Computed properties of MgZnNF (P3m1)

The starting structure is that of ZnO (P6_3mc), with half of the Zn replaced by Mg and O replaced by equal parts of N and F in one ordered arrangement.

Structure relaxed by PBEsol in the program VASP. Relaxed separately: the machine-learned potential SevenNet-0.

Computing times, on virtual CPUs of a shared server
Method | k-points | One run
PBEsol (VASP) | 12×12×7 | not given
r2SCAN (Quantum ESPRESSO) | 12×12×7 | 3.1 min on 4 CPUs
SevenNet-0 | n/a | under 1 s on 1 CPU
One run is the wall time to compute the 4-atom cell from scratch, at fixed geometry with those k-points, plus any analysis of its bands, orbitals and charges, which differs between methods.

A machine-learned potential finds that this structure, once disturbed, distorts and gains at least 266 meV per atom.

Property | Method and value
Formation energy (eV/atom) | PBEsol gives −1.070, SevenNet-0 gives −1.080
Volume per atom (Å³) | PBEsol gives 13.56, SevenNet-0 gives 14.10
Highest TO phonon at Γ (cm⁻¹) | PBEsol gives 646, SevenNet-0 gives 651

It has no band gap in PBEsol.

At 0 K, PBEsol finds no imaginary vibration at the zone centre, though SevenNet-0 finds it unstable, with imaginary vibration at the zone centre (down to 63i cm⁻¹).

data_MgZnNF
_symmetry_space_group_name_H-M 'P3m1'
_symmetry_Int_Tables_number 156
_cell_length_a 3.465
_cell_length_b 3.465
_cell_length_c 5.216
_cell_angle_alpha 90
_cell_angle_beta 90
_cell_angle_gamma 120
loop_
_atom_site_label
_atom_site_fract_x
_atom_site_fract_y
_atom_site_fract_z
N1 0 0 0.3928
F1 0.3333 0.6667 0.8598
Mg1 0.3333 0.6667 0.4671
Zn1 0 0 0.0409

Mg has 1 F at 2.05 and 3 N at 2.04 Å; Zn has 3 F at 2.21 and 1 N at 1.84 Å.